Relaxed structures: Mg2CdO3

Biaxial strain was applied to Mg2CdO3 in the (100) plane. Positive strain is tensile. The atoms and the rest of the lattice relaxed, so that the only stress is the imposed one.

Mg2CdO3 (C2/m), -1.5% biaxial strain in the (100) plane, relaxed in PBEsol (VASP):
{"group": "C2/m", "cell": {"a": 13.754, "b": 3.049, "c": 6.168, "beta": 103.45}, "sites": [["Cd", "4i", 0.1666, 0.5, 0.3326], ["Mg", "2a", 0, 0, 0], ["Mg", "2c", 0, 0, 0.5], ["Mg", "4i", 0.1643, 0.5, 0.8369], ["O", "4i", 0.0054, 0.5, 0.7566], ["O", "4i", 0.157, 0, 0.6044], ["O", "4i", 0.1667, 0, 0.0616]]}

Mg2CdO3 (C2/m), -0.75% biaxial strain in the (100) plane, relaxed in PBEsol (VASP):
{"group": "C2/m", "cell": {"a": 13.671, "b": 3.073, "c": 6.215, "beta": 103.6}, "sites": [["Cd", "4i", 0.1666, 0.5, 0.3323], ["Mg", "2a", 0, 0, 0], ["Mg", "2c", 0, 0, 0.5], ["Mg", "4i", 0.1646, 0.5, 0.8372], ["O", "4i", 0.0054, 0.5, 0.7566], ["O", "4i", 0.1573, 0, 0.6044], ["O", "4i", 0.1666, 0, 0.0616]]}

Mg2CdO3 (C2/m), +0.75% biaxial strain in the (100) plane, relaxed in PBEsol (VASP):
{"group": "C2/m", "cell": {"a": 13.516, "b": 3.119, "c": 6.309, "beta": 103.91}, "sites": [["Cd", "4i", 0.1668, 0.5, 0.3318], ["Mg", "2a", 0, 0, 0], ["Mg", "2c", 0, 0, 0.5], ["Mg", "4i", 0.1652, 0.5, 0.8379], ["O", "4i", 0.0054, 0.5, 0.7566], ["O", "4i", 0.1578, 0, 0.6047], ["O", "4i", 0.1664, 0, 0.0615]]}

Mg2CdO3 (C2/m), +1.5% biaxial strain in the (100) plane, relaxed in PBEsol (VASP):
{"group": "C2/m", "cell": {"a": 13.445, "b": 3.142, "c": 6.356, "beta": 104.07}, "sites": [["Cd", "4i", 0.1669, 0.5, 0.3316], ["Mg", "2a", 0, 0, 0], ["Mg", "2c", 0, 0, 0.5], ["Mg", "4i", 0.1655, 0.5, 0.8383], ["O", "4i", 0.0054, 0.5, 0.7566], ["O", "4i", 0.158, 0, 0.6048], ["O", "4i", 0.1663, 0, 0.0614]]}

Mg2CdO3 (C2/m), +1.5% biaxial strain in the (100) plane, other dimensions held, relaxed in PBEsol (VASP):
{"group": "C2/m", "cell": {"a": 13.603, "b": 3.142, "c": 6.356, "beta": 103.95}, "sites": [["Cd", "4i", 0.1668, 0.5, 0.3316], ["Mg", "2a", 0, 0, 0], ["Mg", "2c", 0, 0, 0.5], ["Mg", "4i", 0.165, 0.5, 0.8379], ["O", "4i", 0.0052, 0.5, 0.7566], ["O", "4i", 0.1579, 0, 0.6042], ["O", "4i", 0.1663, 0, 0.0617]]}
